Crystal record: PbZn3S2Se2 (Pmm2)

This crystal was derived from CdZn3S2Se2 (Pmm2; itself made from ZnS by substitution) by replacing Cd by Pb.

We optimised the atoms and lattice with plane-wave HSE06 in our DFT code, keeping the symmetry. For comparison we relaxed it with r2SCAN (our DFT code) and the machine-learned potential PET-MAD-S 1.6.

Computing times, on virtual CPUs of a shared AMD EPYC server
Method | k-points | One run
HSE06 (our DFT code) | 6×6×2 | 2.2 min on 2 CPUs
r2SCAN (our DFT code) | 6×6×2 | 60 s on 1 CPU
r2SCAN+rVV10 (VASP) | 6×6×2 | not given
HLE17 (VASP) | 6×6×2 | not given
HSE12s (our DFT code) | 5×5×2 | 69 s on 2 CPUs
PET-MAD-S 1.6 | n/a | under 1 s on 1 CPU
One run is the wall time to compute the 8-atom cell from scratch, at fixed geometry with those k-points, plus any analysis of its bands, orbitals and charges, which differs between methods. Semilocal runs correct the energies, forces and stresses of HSE12s (our DFT code) for a coarse k-mesh, and a single run's time leaves them out.

A machine-learned potential finds that this structure, once disturbed, distorts and gains at least 40 meV per atom. Spin-orbit coupling is left out of the properties listed below, though the crystal holds Pb. The formation energy's elemental references include the S8 molecule.

Property | Method and value
Band gap (eV) | HSE06 gives 1.67, r2SCAN gives 1.17
Formation energy (eV/atom) | HSE06 gives −0.721, r2SCAN gives −0.739, PET-MAD-S 1.6 gives −0.758
Volume per atom (Å³) | HSE06 gives 24.84, r2SCAN gives 24.43, PET-MAD-S 1.6 gives 24.47
Harmonic-mean electron mass (m_e) | r2SCAN gives 0.428
Harmonic-mean hole mass (m_e) | r2SCAN gives 0.39
Highest TO phonon at Γ (cm⁻¹) | PET-MAD-S 1.6 gives 293

In HSE06 the gap is indirect. HLE17 in the program VASP disagrees on the harmonic-mean electron mass, giving 0.554 m_e.

At 0 K, HSE06 finds it unstable against strain.

The crystal is orthorhombic (Pmm2). Its primitive cell in POSCAR format:
PbZn3S2Se2
1.0
4.0216 0 0
0 4.0773 0
0 0 12.1199
S Zn Se Pb
2 3 2 1
Direct
0.5 0 0.3828
0 0.5 0.1744
0.5 0.5 0.7215
0 0 0.488
0.5 0.5 0.2791
0 0.5 0.604
0.5 0 0.8376
0 0 0.0127